Crystal record: Ca3GdNP2 (Immm)

This crystal was built from Ca3LaNP2 (Immm) by replacing La by Y, then replacing Y by Gd.

Method
We optimised the atoms and lattice with plane-wave PBEsol in VASP, keeping the symmetry. We then ran the hybrid HSE06 (VASP) on the result. For comparison we relaxed it with the machine-learned potential MACE-MPA-0.

Computing times, on virtual CPUs of a shared Intel Xeon server
Method | k-points | One run
PBEsol (VASP) | 6×6×6 | 9.3 min on 8 CPUs
r2SCAN (VASP) | 6×6×6 | 13 min on 16 CPUs
HSE06 (VASP) | 4×4×4 | 26 min on 16 CPUs
HSEsol (VASP) | 4×4×4 | 25 min on 16 CPUs
MACE-MPA-0 | n/a | under 1 s on 1 CPU
One run is the wall time to compute the 7-atom cell from scratch, at fixed geometry with those k-points, plus any analysis of its bands, orbitals and charges, which differs between methods.

The formation energy's elemental references include orthorhombic P. PBEsol: Without U the 4f levels lie too near the Fermi level. HSE06: An open 4f shell can settle in one of several states. The spins were started parallel, and another order may lie lower.

Structure
Orthorhombic, Immm (No. 71), with a = 4.538 Å, b = 4.598 Å, c = 14.726 Å
N 2b (1/2, 0, 0)
P 4j (0, 1/2, 0.1339)
Ca 2a (0, 0, 0), 4j (1/2, 0, 0.1720)
Gd 2c (0, 0, 1/2)

Gd has 2 N at 2.30 and 4 P at 3.01 Å.

Properties
Band gap (eV): PBEsol gives 0.05, HSE06 gives 0.94
Formation energy (eV/atom): PBEsol gives −1.271, MACE-MPA-0 gives −1.221
Spin moment per atom (μB): PBEsol gives 1.00, HSE06 gives 1.00
Volume per atom (Å³): PBEsol gives 21.95, MACE-MPA-0 gives 22.73
Bulk modulus (GPa): PBEsol gives 71, MACE-MPA-0 gives 66
Shear modulus (GPa): PBEsol gives 48, MACE-MPA-0 gives 43

The PBEsol gap is so narrow that the bands may be crossed or inverted.

Stability
At 0 K, MACE-MPA-0 finds it unstable, with imaginary vibration in a supercell of 56 atoms (down to 37i cm⁻¹).